Tetragonal Ni4Mg2In5Sn from first principles

This crystal was modelled from PtIn2 (Fm-3m) by replacing 37.5% of the In by Mg in an ordered pattern, then replacing Pt by Ni, then replacing 33.3% of the Mg by Sn in an ordered pattern.

r2SCAN: meta-GGA DFT, gave the structure
HSE06: hybrid DFT, relaxed for itself
PBEsol: plane-wave DFT, relaxed for itself
PET-OMat-S: machine-learned potential, relaxed for itself

Computing times, on virtual CPUs of a shared AMD EPYC server
Method | k-points | One run
r2SCAN | 6×6×6 | 2 min on 1 CPU
PBEsol | 6×6×6 | 86 s on 1 CPU
r2SCAN (second run) | 6×6×6 | 69 s on 1 CPU
HISS | 6×6×6 | 69 s on 12 CPUs
HSE06 | 6×6×6 | 69 s on 12 CPUs
PET-OMat-S | n/a | under 1 s on 1 CPU
PBEsol+DMFT (w2dynamics) | 6×6×6 | not given
One run is the wall time to compute the 12-atom cell from scratch, at fixed geometry with those k-points, plus any analysis of its bands, orbitals and charges, which differs between methods. DMFT's k-points and times are for primitive cells, which can have fewer atoms, and one run covers its bands and all the iterations of its loop.

The properties listed below are for a state with no moment on Ni. HSE06 tends to make a metal's bands too wide and its moments too large, so a GGA is often nearer to measurement. The density of states is a broadened average over interpolated bands, and can be 20% or more from the value at the Fermi level itself.

Method | Formation energy (eV/atom) | Volume per atom (Å³) | Bulk modulus (GPa) | Density of states within 0.4 eV of E_F (states/eV per atom)
r2SCAN | −0.152 | 19.31 | n/a | 0.47
HSE06 | −0.179 | 19.34 | n/a | 0.38
PBEsol | −0.148 | 19.02 | 85 | 0.49
PET-OMat-S | −0.143 | 19.85 | 72 | n/a

It has no band gap in r2SCAN. It has none in HISS or HSE06 either. Dynamical mean-field theory (PBEsol+DMFT in w2dynamics; U = 8.5 eV and J = 0.93 eV on Ni d) describes the paramagnet at 600 K. Such results depend on U and J. The paramagnet is a Fermi liquid. It has a mass enhancement of 1.1 and no large unscreened d moment.

At 0 K, r2SCAN finds no imaginary vibration at the zone centre. Its r2SCAN energy of mixing from Ni4Mg3In5 and Ni4In5Sn3 in the P-43m structure is −4 meV/atom.

data_Ni4Mg2In5Sn
_symmetry_space_group_name_H-M 'P-42m'
_symmetry_Int_Tables_number 111
_cell_length_a 6.145
_cell_length_b 6.145
_cell_length_c 6.137
_cell_angle_alpha 90
_cell_angle_beta 90
_cell_angle_gamma 90
loop_
_atom_site_label
_atom_site_fract_x
_atom_site_fract_y
_atom_site_fract_z
In1 0.5 0.5 0
In2 0 0.5 0.5
In3 0 0 0
Sn1 0 0 0.5
Mg1 0 0.5 0
In4 0.5 0.5 0.5
Ni1 0.2466 0.2466 0.2575